Computed properties of TaNb3As2Sb2 (Pmm2)

TaNb3As2Sb2 was modelled from TaNb3As2P2 (Pmm2; itself made from NbP by substitution) by replacing P by Sb.

VASP relaxed the cell in PBEsol, with PBE PAW potentials (As, Nb_sv, Sb, Ta_pv), a 520 eV cutoff, Gaussian smearing of 0.1 eV. A copy was also relaxed with the machine-learned potential SevenNet-l3i5.

Computing times, on virtual CPUs of a shared server
Method | k-points | One run
PBEsol (VASP) | 8×8×3 | 2.8 min on 2 CPUs
SevenNet-l3i5 | n/a | under 1 s on 1 CPU
One run is the wall time to compute the 8-atom cell from scratch, at fixed geometry with those k-points, plus any analysis of its bands, orbitals and charges, which differs between methods.

The crystal is orthorhombic (Pmm2). Its primitive cell in POSCAR format:
TaNb3As2Sb2
1.0
3.5544 0 0
0 3.5484 0
0 0 12.0362
Sb As Nb Ta
2 2 3 1
Direct
0 0 0.076
0.5 0 0.341
0.5 0.5 0.5891
0 0.5 0.8242
0 0 0.5182
0 0.5 0.2506
0.5 0 0.7499
0.5 0.5 0.9815

Ta has 2 As at 2.60 and 4 Sb at 2.76 Å.

At 0 K, SevenNet-l3i5 finds no imaginary vibration in a supercell of 32 atoms.

Formation energy (eV/atom): PBEsol gives −0.402, SevenNet-l3i5 gives −0.348
Volume per atom (Å³): PBEsol gives 18.98, SevenNet-l3i5 gives 19.76
Bulk modulus (GPa): SevenNet-l3i5 gives 154

It has no band gap in PBEsol.